Relaxed structures: LiAuReCl6

In LiAuReCl6, every Re atom was replaced by Mo, Ta or W. Each began in the structure of LiAuReCl6, and the atoms and the lattice relaxed within its symmetry.

LiAuReCl6 (R3), spin-polarized, unstable to distortion according to a learned potential, relaxed in rev-vdW-DF2 (VASP):
{"group": "R3", "cell": {"a": 6.377, "c": 17.202}, "sites": [["Au", "3a", 0, 0, 0.7553], ["Cl", "9b", 0.0126, 0.3114, 0.587], ["Cl", "9b", 0.0581, 0.7134, 0.0935], ["Li", "3a", 0, 0, 0.1922], ["Re", "3a", 0, 0, 0.5109]]}
